Relaxed structures from a DFT study of Sc on Ga's site in ZnInGaO4 (R3m); ordered model, neutral

They can include metastable forms, forms that only their symmetry keeps from distorting, and reference structures, such as a clean host or a free molecule. Many lattices were held, and may come from another functional.

A supercell with the defect (8 Ga, 9 In, 36 O, 1 Sc and 9 Zn atoms), relaxed in r2SCAN:
63
Lattice="-4.9757 -8.6182 0 -9.9514 0 0 3.3171 -3.8303 -8.603" pbc="T T T"
O -3.314 -7.658 -8.177
O -4.981 -10.538 -8.053
O -1.653 -10.534 -8.051
O -6.642 -7.661 -8.054
O -4.974 -4.781 -8.051
O -8.292 -10.531 -8.045
O 0.008 -7.658 -8.05
O -1.653 -4.781 -8.05
O 1.653 -4.79 -8.04
Ga -11.601 -10.558 -6.071
Ga -4.986 -10.557 -6.074
Ga -8.292 -10.534 -6.077
O -3.318 -9.667 -6.097
O -9.955 -9.575 -6.092
O -6.633 -9.576 -6.099
Ga -9.929 -7.658 -6.074
Ga -6.66 -7.659 -6.074
Sc -3.318 -7.662 -6.099
O -8.294 -6.7 -6.08
O -5.054 -6.66 -6.098
O -1.585 -6.661 -6.096
Ga -8.295 -4.79 -6.071
Ga -4.992 -4.769 -6.071
Ga -1.644 -4.77 -6.073
O -6.641 -3.835 -6.093
O -3.318 -3.835 -6.092
O 0.003 -3.834 -6.08
O -9.957 -7.663 -4.115
O -6.632 -7.668 -4.118
O -8.291 -4.787 -4.121
O -4.976 -4.788 -4.115
O -1.663 -4.792 -4.115
O -6.634 -1.916 -4.115
O -3.314 -1.914 -4.13
O -0.005 -1.91 -4.118
O -3.317 -7.661 -4.034
In -9.949 -9.575 -3.053
In -8.294 -6.707 -3.056
In -9.954 -3.83 -3.056
In -3.315 -3.829 -3.053
In -13.269 -9.579 -3.017
In -6.635 -9.576 -3.047
In -11.605 -6.701 -3.006
In -4.979 -6.702 -3.017
In -6.632 -3.829 -3.034
O -11.594 -8.627 -1.969
O -8.29 -8.618 -1.989
O -4.989 -8.626 -1.968
O -6.639 -5.753 -1.996
O -9.942 -5.74 -1.982
O -3.316 -5.727 -1.969
O -8.302 -2.873 -1.996
O -4.962 -2.865 -2.001
O -1.657 -2.871 -1.989
Zn -11.605 -8.617 -0.003
Zn -8.29 -8.618 -0.022
Zn -6.634 -5.767 -0.03
Zn -9.949 -5.743 -0.01
Zn -3.315 -5.74 -0.003
Zn -8.312 -2.86 -0.03
Zn -4.951 -2.857 -0.037
Zn -1.658 -2.869 -0.022
Zn -0.004 -0.001 -0.004

A supercell with the defect (24 Ga, 25 In, 100 O, 1 Sc and 25 Zn atoms), relaxed in r2SCAN:
175
Lattice="-8.2929 -4.7879 8.603 0 9.5758 8.603 -8.2929 4.7879 -8.603" pbc="T T T"
Ga -9.949 3.831 -6.077
Ga -6.636 3.831 -6.077
O -8.293 4.788 -6.1
Ga -8.293 6.701 -6.077
O -9.948 3.832 -4.125
O -6.638 3.832 -4.125
O -8.293 6.699 -4.125
In -9.953 1.914 -3.056
In -6.633 1.914 -3.056
In -11.611 4.787 -3.056
In -4.975 4.787 -3.056
In -9.952 7.662 -3.056
In -6.634 7.662 -3.056
In -13.268 1.916 -3.042
In -3.318 1.915 -3.042
In -8.293 4.788 -3.035
In -8.293 10.532 -3.042
O -11.608 2.874 -1.988
O -8.293 2.86 -2.002
O -4.978 2.874 -1.988
O -9.963 5.752 -2.002
O -6.623 5.752 -2.002
O -8.293 8.615 -1.988
Zn -8.293 2.844 -0.034
Zn -11.61 2.873 -0.016
Zn -4.976 2.873 -0.016
Zn -9.976 5.76 -0.034
Zn -6.61 5.76 -0.034
Zn -8.293 8.618 -0.016
O -8.293 4.788 0.425
O -13.269 1.915 0.555
O -9.959 1.907 0.551
O -6.627 1.907 0.551
O -3.317 1.915 0.555
O -11.621 4.785 0.551
O -4.965 4.785 0.551
O -9.955 7.671 0.551
O -6.632 7.671 0.551
O -8.293 10.534 0.555
Ga -11.617 -0.963 2.528
Ga -8.293 -0.961 2.532
Ga -4.969 -0.963 2.528
O -13.27 0 2.511
O -9.959 -0.019 2.518
O -6.627 -0.019 2.518
O -3.316 0 2.511
Ga -13.267 1.916 2.525
Ga -9.964 1.883 2.53
Ga -6.622 1.883 2.53
Ga -3.318 1.916 2.525
O -8.293 2.779 2.505
O -14.928 2.872 2.511
O -11.607 2.875 2.511
O -4.979 2.875 2.511
O -1.658 2.872 2.511
Ga -14.936 4.785 2.528
Ga -11.645 4.793 2.53
Sc -8.293 4.788 2.504
Ga -4.941 4.793 2.53
Ga -1.65 4.785 2.528
O -13.289 5.749 2.518
O -3.297 5.749 2.518
O -10.033 5.792 2.505
O -6.553 5.792 2.505
Ga -13.272 7.663 2.532
Ga -9.974 7.688 2.53
Ga -6.612 7.688 2.53
Ga -3.314 7.663 2.532
O -11.623 8.634 2.518
O -8.293 8.614 2.511
O -4.963 8.634 2.518
Ga -11.612 10.542 2.528
Ga -8.293 10.532 2.525
Ga -4.974 10.542 2.528
O -9.951 11.492 2.511
O -6.635 11.492 2.511
O -11.612 -0.961 4.482
O -8.293 -0.958 4.485
O -4.974 -0.961 4.482
O -13.265 1.917 4.475
O -9.952 1.915 4.49
O -6.634 1.915 4.49
O -3.321 1.917 4.475
O -14.931 4.788 4.482
O -11.611 4.788 4.49
O -4.975 4.788 4.49
O -1.655 4.788 4.482
O -13.269 7.661 4.485
O -9.952 7.661 4.49
O -6.634 7.661 4.49
O -3.317 7.661 4.485
O -11.612 10.537 4.482
O -8.293 10.528 4.475
O -4.974 10.537 4.482
O -8.293 4.788 4.572
In -8.293 -2.873 5.559
In -9.953 -0.001 5.557
In -6.633 -0.001 5.557
In -11.612 2.872 5.557
In -8.293 2.866 5.594
In -4.974 2.872 5.557
In -13.271 5.744 5.557
In -9.957 5.748 5.594
In -6.629 5.748 5.594
In -3.316 5.744 5.557
In -14.927 8.618 5.559
In -11.61 8.62 5.557
In -8.293 8.62 5.557
In -4.976 8.62 5.557
In -1.659 8.618 5.559
O -9.952 -1.916 6.62
O -6.634 -1.916 6.62
O -8.293 0.949 6.627
O -11.612 0.954 6.617
O -4.974 0.954 6.617
O -13.272 3.83 6.617
O -9.967 3.821 6.64
O -6.619 3.821 6.64
O -3.314 3.83 6.617
O -14.928 6.703 6.62
O -11.617 6.707 6.627
O -8.293 6.721 6.64
O -4.969 6.707 6.627
O -1.658 6.703 6.62
O -13.269 9.576 6.62
O -9.953 9.579 6.617
O -6.633 9.579 6.617
O -3.317 9.576 6.62
Zn -9.951 -1.916 8.592
Zn -6.635 -1.916 8.592
Zn -11.604 0.958 8.587
Zn -8.293 0.956 8.599
Zn -4.982 0.958 8.587
Zn -13.265 3.836 8.587
Zn -9.955 3.828 8.608
Zn -6.63 3.828 8.608
Zn -3.321 3.836 8.587
Zn -14.927 6.704 8.592
Zn -11.612 6.704 8.599
Zn -8.293 6.708 8.608
Zn -4.974 6.704 8.599
Zn -1.658 6.704 8.592
Zn -13.269 9.576 8.592
Zn -9.954 9.57 8.587
Zn -6.631 9.57 8.587
Zn -3.317 9.576 8.592
O -8.293 -2.872 9.157
O -9.95 -0.003 9.158
O -6.636 -0.003 9.158
O -11.616 2.869 9.165
O -8.293 2.871 9.164
O -4.97 2.869 9.165
O -13.27 5.748 9.158
O -9.953 5.746 9.164
O -6.633 5.746 9.164
O -3.316 5.748 9.158
O -14.927 8.618 9.157
O -11.613 8.618 9.158
O -8.293 8.625 9.165
O -4.973 8.618 9.158
O -1.659 8.618 9.157
O -8.293 0.959 11.115
Ga -8.293 2.873 11.135
O -9.95 3.831 11.116
O -6.636 3.831 11.116
Ga -9.952 5.746 11.135
Ga -6.634 5.746 11.135
O -11.609 6.702 11.115
O -8.293 6.701 11.116
O -4.977 6.703 11.115
O -8.293 2.872 13.088
O -9.952 5.745 13.088
O -6.634 5.745 13.088
O -8.293 4.788 15.224
Zn -8.293 4.788 17.197

A supercell with the defect (8 Ga, 9 In, 36 O, 1 Sc and 9 Zn atoms), relaxed in HSE06:
63
Lattice="-4.9688 -8.6062 0 -9.9376 0 0 3.3125 -3.825 -8.6122" pbc="T T T"
O -3.311 -7.648 -8.169
O -4.974 -10.523 -8.054
O -1.651 -10.52 -8.051
O -6.633 -7.651 -8.054
O 0.007 -7.648 -8.05
O -4.968 -4.775 -8.051
O -1.652 -4.775 -8.05
O -8.28 -10.517 -8.044
O 1.651 -4.783 -8.04
Ga -11.587 -10.544 -6.073
Ga -8.282 -10.519 -6.079
Ga -4.979 -10.543 -6.076
O -3.314 -9.653 -6.096
O -9.943 -9.562 -6.09
O -6.623 -9.562 -6.096
Sc -3.314 -7.651 -6.098
Ga -9.915 -7.646 -6.076
Ga -6.65 -7.647 -6.076
O -8.283 -6.692 -6.08
O -5.047 -6.651 -6.096
O -1.583 -6.652 -6.094
Ga -8.284 -4.783 -6.074
Ga -4.987 -4.764 -6.073
Ga -1.641 -4.764 -6.076
O -6.632 -3.83 -6.09
O -3.314 -3.831 -6.091
O 0.001 -3.829 -6.08
O -9.943 -7.653 -4.115
O -6.624 -7.658 -4.118
O -8.281 -4.782 -4.122
O -4.969 -4.782 -4.116
O -1.661 -4.785 -4.115
O -6.625 -1.913 -4.116
O -3.311 -1.912 -4.131
O -0.006 -1.908 -4.118
O -3.313 -7.651 -4.038
In -9.936 -9.562 -3.061
In -6.626 -9.563 -3.056
In -8.282 -6.698 -3.063
In -9.941 -3.825 -3.063
In -3.311 -3.825 -3.061
In -13.251 -9.567 -3.026
In -11.589 -6.691 -3.016
In -4.972 -6.693 -3.026
In -6.623 -3.825 -3.046
O -11.579 -8.614 -1.982
O -8.279 -8.607 -2.002
O -4.981 -8.614 -1.982
O -9.929 -5.733 -1.995
O -6.63 -5.744 -2.009
O -3.311 -5.721 -1.983
O -8.289 -2.87 -2.009
O -4.956 -2.862 -2.014
O -1.656 -2.867 -2.002
Zn -11.59 -8.606 -0.008
Zn -8.28 -8.606 -0.026
Zn -4.973 -8.607 -0.01
Zn -6.626 -5.759 -0.035
Zn -9.936 -5.735 -0.014
Zn -3.311 -5.732 -0.008
Zn -8.301 -2.857 -0.035
Zn -4.946 -2.854 -0.043
Zn -1.656 -2.866 -0.026

A supercell with the defect (8 Ga, 9 In, 36 O, 1 Sc and 9 Zn atoms), relaxed in PBEsol:
63
Lattice="-4.9748 -8.6167 0 -9.9497 0 0 3.3166 -3.8296 -8.5971" pbc="T T T"
O -3.314 -7.657 -8.17
O -8.291 -10.53 -8.042
O -4.978 -10.536 -8.049
O -1.655 -10.531 -8.046
O -6.639 -7.658 -8.049
O 0.006 -7.656 -8.046
O -4.974 -4.782 -8.046
O -1.653 -4.782 -8.046
O 1.652 -4.789 -8.037
Ga -11.601 -10.556 -6.066
Ga -4.984 -10.555 -6.069
Ga -8.291 -10.532 -6.073
O -3.318 -9.658 -6.09
O -9.955 -9.574 -6.089
O -6.631 -9.574 -6.097
Ga -9.929 -7.656 -6.068
Ga -6.657 -7.657 -6.069
Sc -3.318 -7.661 -6.096
O -8.293 -6.7 -6.077
O -5.046 -6.663 -6.091
O -1.592 -6.664 -6.089
Ga -8.294 -4.789 -6.067
Ga -4.992 -4.77 -6.066
Ga -1.644 -4.772 -6.068
O -6.64 -3.835 -6.09
O -3.318 -3.836 -6.089
O 0.002 -3.834 -6.077
O -9.957 -7.661 -4.109
O -6.631 -7.667 -4.113
O -8.291 -4.787 -4.116
O -4.976 -4.789 -4.11
O -1.663 -4.793 -4.109
O -6.635 -1.916 -4.11
O -3.314 -1.914 -4.125
O -0.005 -1.91 -4.113
O -3.317 -7.66 -4.034
In -9.948 -9.573 -3.05
In -8.293 -6.706 -3.052
In -9.954 -3.83 -3.052
In -3.315 -3.829 -3.05
In -13.268 -9.576 -3.015
In -6.634 -9.575 -3.043
In -11.605 -6.701 -3.003
In -4.977 -6.702 -3.015
In -6.632 -3.829 -3.031
O -11.593 -8.626 -1.966
O -8.29 -8.617 -1.986
O -4.988 -8.625 -1.966
O -6.638 -5.752 -1.994
O -9.941 -5.739 -1.979
O -3.317 -5.727 -1.967
O -8.301 -2.873 -1.994
O -4.962 -2.865 -1.999
O -1.658 -2.871 -1.986
Zn -8.289 -8.616 -0.021
Zn -6.633 -5.763 -0.03
Zn -9.947 -5.741 -0.008
Zn -3.316 -5.738 -0.002
Zn -8.309 -2.861 -0.03
Zn -4.953 -2.858 -0.037
Zn -1.658 -2.869 -0.021
Zn -6.629 0 -0.002
Zn -0.005 -0.001 -0.003
